Tetragonal Cd2MgS2Te from first principles

This crystal was built from Cd2HgS2Te (I-4m2; itself made from CdS by substitution) by replacing Hg by Mg.

Structure relaxed by HSE06 in our DFT code. Relaxed separately: r2SCAN (our DFT code), the machine-learned potential SevenNet-l3i5 and r2SCAN+rVV10 (our DFT code).

Computing times, on virtual CPUs of a shared AMD EPYC server
Method | k-points | One run
HSE06 (our DFT code) | 6×6×6 | 77 s on 4 CPUs
r2SCAN (our DFT code) | 6×6×6 | 53 s on 1 CPU
r2SCAN+rVV10 (our DFT code) | 6×6×6 | 40 s on 1 CPU
DD-PBE0 (VASP) | 4×4×4 | not given
SevenNet-l3i5 | n/a | 1 s on 1 CPU
One run is the wall time to compute the 6-atom cell from scratch, at fixed geometry with those k-points, plus any analysis of its bands, orbitals and charges, which differs between methods. One run of DD-PBE0 (VASP) leaves out the run for its permittivity.

Spin-orbit coupling is left out of the properties listed below, though the crystal holds Te. The formation energy's elemental references include the S8 molecule.

The crystal is tetragonal (I-4m2). Its primitive cell in POSCAR format:
Cd2MgS2Te
1.0
0 -4.3012 0
-4.3012 0 0
2.1506 -2.1506 -8.8871
S Cd Te Mg
2 2 1 1
Direct
0.5699 0.9301 0.8602
0.9301 0.5699 0.1398
0.3503 0.6497 0.2994
0.6497 0.3503 0.7006
0.25 0.25 0.5
0 0 0

Mg has 4 S at 2.48 Å; Cd has 2 S at 2.58 and 2 Te at 2.79 Å.

Property | Method and value
Band gap (eV) | HSE06 gives 1.80, r2SCAN gives 1.42, r2SCAN+rVV10 gives 1.43
Formation energy (eV/atom) | HSE06 gives −0.944, r2SCAN gives −0.979, SevenNet-l3i5 gives −0.799, r2SCAN+rVV10 gives −0.979
Volume per atom (Å³) | HSE06 gives 27.40, r2SCAN gives 27.33, SevenNet-l3i5 gives 28.18, r2SCAN+rVV10 gives 26.95
Bulk modulus (GPa) | SevenNet-l3i5 gives 46
Harmonic-mean electron mass (m_e) | r2SCAN gives 0.165, r2SCAN+rVV10 gives 0.162
Shear modulus (GPa) | SevenNet-l3i5 gives 15
Debye temperature from elasticity (K) | SevenNet-l3i5 gives 206

AK13 in the program VASP disagrees on the harmonic-mean electron mass, giving 0.299 m_e. All-electron PBEsol in the program FLEUR disagrees on the band gap, giving 0.84 eV.

At 0 K, HSE06 finds no imaginary vibration at the zone centre.